Relaxed structures: CoAg2Ni

In CoAg2Ni at 12 GPa, every Co atom was replaced by Al or Ir. Each began in the structure of CoAg2Ni, and the atoms and the lattice relaxed at 12 GPa within its symmetry.

CoAg2Ni (Pmm2), at 12 GPa, spin-polarized, relaxed in PBEsol (VASP):
{"group": "Pmm2", "cell": {"a": 2.593, "b": 4.258, "c": 4.637}, "sites": [["Ag", "1a", 0, 0, 0.3506], ["Ag", "1d", 0.5, 0.5, 0.1497], ["Co", "1c", 0.5, 0, 0.827], ["Ni", "1b", 0, 0.5, 0.6728]]}

AlAg2Ni (Pmm2), at 12 GPa, relaxed in PBEsol (VASP):
{"group": "Pmm2", "cell": {"a": 2.761, "b": 4.225, "c": 4.627}, "sites": [["Ag", "1a", 0, 0, 0.3414], ["Ag", "1d", 0.5, 0.5, 0.1621], ["Al", "1c", 0.5, 0, 0.814], ["Ni", "1b", 0, 0.5, 0.6825]]}

IrAg2Ni (Pmm2), at 12 GPa, relaxed in PBEsol (VASP):
{"group": "Pmm2", "cell": {"a": 2.653, "b": 4.353, "c": 4.725}, "sites": [["Ag", "1a", 0, 0, 0.3268], ["Ag", "1d", 0.5, 0.5, 0.1719], ["Ir", "1c", 0.5, 0, 0.8113], ["Ni", "1b", 0, 0.5, 0.69]]}
